Orthorhombic Mn2NiZnAl4 from first principles

The starting structure is that of Al2MnCu (P4/mmm), with Cu replaced by equal parts of Ni and Zn in one ordered arrangement.

We optimised the atoms and lattice with plane-wave PBE in VASP, keeping the symmetry. For comparison we relaxed it with the machine-learned potential SevenNet-0.

Computing times, on virtual CPUs of a shared server
Method | k-points | One run
PBE (VASP) | 13×7×6 | 3.7 min on 4 CPUs
SevenNet-0 | n/a | under 1 s on 1 CPU
One run is the wall time to compute the 8-atom cell from scratch, at fixed geometry with those k-points, plus any analysis of its bands, orbitals and charges, which differs between methods.

The density of states is a broadened average over interpolated bands, and can be 20% or more from the value at the Fermi level itself. The formation energy's elemental references include antiferromagnetic fcc Mn. Bulk Mn2NiZnAl4 was computed with parallel spins. At its relaxed geometry under PBE, one antiparallel start ends about 185 meV per magnetic atom higher, and no other order was tried.

The crystal is orthorhombic, Pmmm (No. 47), with a = 2.808 Å, b = 5.613 Å, c = 6.777 Å. Its sites are Al 4u (0, 0.260, 0.253); Mn 1h (1/2, 1/2, 1/2), 1d (1/2, 0, 1/2); Ni 1f (1/2, 1/2, 0); Zn 1b (1/2, 0, 0).

At 0 K, SevenNet-0 finds no imaginary vibration in a supercell of 64 atoms.

Formation energy (eV/atom): PBE gives −0.280, SevenNet-0 gives −0.295
Spin moment per atom (μB): PBE gives 0.56
Volume per atom (Å³): PBE gives 13.35, SevenNet-0 gives 13.45
Bulk modulus (GPa): SevenNet-0 gives 128
Density of states at E_F (states/eV per atom): PBE gives 0.42

It has no band gap in PBE, and the states at the Fermi level are mainly Mn d.